Relaxed structures: Pd4Al3

In Pd4Al3, every Pd atom was replaced by Li, Cu or Au. Each began in the structure of Pd4Al3, and the atoms and the lattice relaxed within its symmetry.

Pd4Al3 (Immm), relaxed in r2SCAN+SOC (our DFT code):
{"group": "Immm", "cell": {"a": 2.894, "b": 3.623, "c": 19.5}, "sites": [["Al", "2a", 0, 0, 0], ["Al", "4i", 0, 0, 0.2928], ["Pd", "4i", 0, 0, 0.1567], ["Pd", "4i", 0, 0, 0.4308]]}

Pd4Al3 (Immm), relaxed in TM (VASP):
{"group": "Immm", "cell": {"a": 2.868, "b": 3.639, "c": 19.352}, "sites": [["Al", "2a", 0, 0, 0], ["Al", "4i", 0, 0, 0.2924], ["Pd", "4i", 0, 0, 0.1557], ["Pd", "4i", 0, 0, 0.4304]]}

Pd4Al3 (Immm), relaxed in optB88-vdW (SIESTA):
{"group": "Immm", "cell": {"a": 2.949, "b": 3.667, "c": 19.624}, "sites": [["Al", "2a", 0, 0, 0], ["Al", "4i", 0, 0, 0.2934], ["Pd", "4i", 0, 0, 0.1568], ["Pd", "4i", 0, 0, 0.4308]]}

Li4Al3 (Immm), unstable to distortion according to a learned potential, relaxed in PBEsol (our DFT code):
{"group": "Immm", "cell": {"a": 2.808, "b": 4.063, "c": 19.908}, "sites": [["Al", "2a", 0, 0, 0], ["Al", "4i", 0, 0, 0.2844], ["Li", "4i", 0, 0, 0.1437], ["Li", "4i", 0, 0, 0.4307]]}

Au4Al3 (I4/mmm), relaxed in TM (VASP):
{"group": "I4/mmm", "cell": {"a": 3.427, "c": 19.198}, "sites": [["Al", "2a", 0, 0, 0], ["Al", "4e", 0, 0, 0.2912], ["Au", "4e", 0, 0, 0.155], ["Au", "4e", 0, 0, 0.4291]]}

Au4Al3 (I4/mmm), relaxed in HSE06 (our DFT code):
{"group": "I4/mmm", "cell": {"a": 3.461, "c": 19.209}, "sites": [["Al", "2a", 0, 0, 0], ["Al", "4e", 0, 0, 0.292], ["Au", "4e", 0, 0, 0.1561], ["Au", "4e", 0, 0, 0.429]]}

Au4Al3 (I4/mmm), relaxed in optB88-vdW (SIESTA):
{"group": "I4/mmm", "cell": {"a": 3.54, "c": 19.397}, "sites": [["Al", "2a", 0, 0, 0], ["Al", "4e", 0, 0, 0.2932], ["Au", "4e", 0, 0, 0.1572], ["Au", "4e", 0, 0, 0.4292]]}

Au4Al3 (Immm), held on the lattice of Pd4Al3, relaxed in r2SCAN (our DFT code):
{"group": "Immm", "cell": {"a": 2.894, "b": 3.623, "c": 19.504}, "sites": [["Al", "2a", 0, 0, 0], ["Al", "4i", 0, 0, 0.2897], ["Au", "4i", 0, 0, 0.1558], ["Au", "4i", 0, 0, 0.4303]]}

Au4Al3 (Immm), held on the lattice of Pd4Al3, relaxed in PBEsol (our DFT code):
{"group": "Immm", "cell": {"a": 2.873, "b": 3.649, "c": 19.276}, "sites": [["Al", "2a", 0, 0, 0], ["Al", "4i", 0, 0, 0.2899], ["Au", "4i", 0, 0, 0.1552], ["Au", "4i", 0, 0, 0.43]]}
